Tetragonal Zn4Cd2SnO8 from first principles

This crystal was derived from Cd6SnO8 (Fm-3m) by replacing 66.7% of the Cd by Zn in an ordered pattern.

HSE06: hybrid DFT (VASP), gave the structure
r2SCAN: meta-GGA DFT (VASP), relaxed for itself
SevenNet-l3i5: machine-learned potential, relaxed for itself

Computing times, on virtual CPUs of a shared Intel Xeon server
Method | k-points | One run
HSE06 (VASP) | 3×3×3 | 10 min on 16 CPUs
r2SCAN (VASP) | 5×5×5 | 4.6 min on 4 CPUs
HSEsol (VASP) | 3×3×3 | 5.9 min on 16 CPUs
SevenNet-l3i5 | n/a | under 1 s on 1 CPU
One run is the wall time to compute the 15-atom cell from scratch, at fixed geometry with those k-points, plus any analysis of its bands, orbitals and charges, which differs between methods. Semilocal runs correct the energies, forces and stresses of HSE06 (VASP) for a coarse k-mesh, and a single run's time leaves them out.

A machine-learned potential finds that this structure, once disturbed, distorts and gains at least 69 meV per atom. The HSE06 k-mesh is coarse, which can put its gap about 0.05 eV off.

data_Zn4Cd2SnO8
_symmetry_space_group_name_H-M 'I4/mmm'
_symmetry_Int_Tables_number 139
_cell_length_a 6.338
_cell_length_b 6.338
_cell_length_c 8.942
_cell_angle_alpha 90
_cell_angle_beta 90
_cell_angle_gamma 90
loop_
_atom_site_label
_atom_site_fract_x
_atom_site_fract_y
_atom_site_fract_z
O1 0 0.5 0.25
O2 0 0 0.2326
O3 0.2287 0.2287 0
Cd1 0 0.5 0
Zn1 0.25 0.25 0.25
Sn1 0 0 0

Band gap (eV): HSE06 gives 1.46, r2SCAN gives 0.46
Formation energy (eV/atom): HSE06 gives −1.287, r2SCAN gives −1.428, SevenNet-l3i5 gives −1.203
Volume per atom (Å³): HSE06 gives 11.97, r2SCAN gives 11.95, SevenNet-l3i5 gives 12.42
Harmonic-mean electron mass (m_e): r2SCAN gives 0.203

In HSE06 the valence edge is mainly O p and Cd d; the conduction edge is mainly Zn s and O s. All-electron PBEsol in the program FLEUR disagrees on the band gap, giving 0.00 eV. Local-orbital AM05 in the program SIESTA disagrees on the band gap, giving 0.00 eV. TASK in the program GPAW has no result, as it didn't converge within the allowed steps. TASK in the program GPAW has no result, as it didn't converge within the allowed steps.

At 0 K, PBEsol in the program VASP finds it unstable, with imaginary vibration at the zone centre (down to 174i cm⁻¹).